Crystal record: WMoC (I-4m2)

The starting structure is that of Mo2N (I4_1/amd), with N replaced by C and half of the Mo replaced by W in one ordered arrangement.

How was it computed?
PBEsol: plane-wave DFT (VASP), gave the structure
SevenNet-l3i5: machine-learned potential, relaxed for itself

Computing times, on virtual CPUs of a shared server
Method | k-points | One run
PBEsol (VASP) | 12×12×12 | 4.2 min on 1 CPU
revTPSS (VASP) | 12×12×12 | 7.7 min on 2 CPUs
SevenNet-l3i5 | n/a | under 1 s on 1 CPU
One run is the wall time to compute the 6-atom cell from scratch, at fixed geometry with those k-points, plus any analysis of its bands, orbitals and charges, which differs between methods.

The density of states is a broadened average over interpolated bands, and can be 20% or more from the value at the Fermi level itself. The formation energy's elemental references include diamond-cubic C. The k-mesh alone can make changes of about 3% in the density of states, so its trend here is hardly resolved.

Where are the atoms?
The crystal is tetragonal (I-4m2). Its primitive cell in fractional coordinates:
a, b, c = 5.009, 5.009, 5.009 Å; α, β, γ = 129.51°, 129.51°, 74.2°
C 0.75 0.25 0.5
C 0.5 0.5 0
Mo 0.4889 0.9889 0.5
Mo 0.0111 0.5111 0.5
W 0.243 0.243 0
W 0.757 0.757 0

What is known of its stability?
At 0 K, SevenNet-l3i5 finds no imaginary vibration in a supercell of 48 atoms.

What does the calculation predict?
Method | Formation energy (eV/atom) | Volume per atom (Å³) | Bulk modulus (GPa) | Density of states at E_F (states/eV per atom)
PBEsol | −0.093 | 12.15 | n/a | 0.41
SevenNet-l3i5 | −0.047 | 12.65 | 236 | n/a

It has no band gap in PBEsol, and the states at the Fermi level are mainly Mo d and W d.